Relaxed structures: Fe2CoO3

The outermost plane of Fe on both faces of a (001) film of Fe2CoO3 was replaced by Mn, Ni or Sn. The film has 12 atoms in its cell. They relaxed, at the in-plane lattice that an earlier step gave it.

A (001) film of Fe2CoO3, about 13 Å thick, spin-polarized, relaxed in PBEsol (VASP):
12
Lattice="2.9969 0 0 0 2.9969 0 0 0 23.5731" pbc="T T F"
O 1.498 1.498 6.396
Fe 0 0 6.667
Co 1.498 1.498 8.488
O 0 0 8.671
O 1.498 1.498 10.659
Fe 0 0 10.799
Fe 1.498 1.498 12.775
O 0 0 12.914
O 1.498 1.498 14.902
Co 0 0 15.085
Fe 1.498 1.498 16.907
O 0 0 17.177

A (001) film of Fe2CoO3, about 13 Å thick, with Mn for the outermost Fe, spin-polarized, relaxed in PBEsol (VASP):
12
Lattice="2.9969 0 0 0 2.9969 0 0 0 23.7815" pbc="T T F"
O 1.498 1.498 6.544
Mn 0 0 6.604
O 0 0 8.684
Co 1.498 1.498 8.807
Fe 0 0 10.711
O 1.498 1.498 10.908
O 0 0 12.874
Fe 1.498 1.498 13.071
Co 0 0 14.974
O 1.498 1.498 15.098
O 0 0 17.238
Mn 1.498 1.498 17.178

A (001) film of Fe2CoO3, about 13 Å thick, with Ni for the outermost Fe, spin-polarized, relaxed in PBEsol (VASP):
12
Lattice="2.9969 0 0 0 2.9969 0 0 0 23.7815" pbc="T T F"
Ni 0 0 6.65
O 1.498 1.498 6.707
O 0 0 8.676
Co 1.498 1.498 8.763
Fe 0 0 10.724
O 1.498 1.498 10.905
O 0 0 12.876
Fe 1.498 1.498 13.058
Co 0 0 15.018
O 1.498 1.498 15.106
O 0 0 17.074
Ni 1.498 1.498 17.132

A (001) film of Fe2CoO3, about 13 Å thick, with Sn for the outermost Fe, spin-polarized, relaxed in PBEsol (VASP):
12
Lattice="2.9969 0 0 0 2.9969 0 0 0 23.7815" pbc="T T F"
Sn 0 0 6.067
O 1.498 1.498 6.885
O 0 0 8.61
Co 1.498 1.498 8.87
Fe 0 0 10.67
O 1.498 1.498 10.931
O 0 0 12.851
Fe 1.498 1.498 13.111
Co 0 0 14.912
O 1.498 1.498 15.172
O 0 0 16.897
Sn 1.498 1.498 17.715
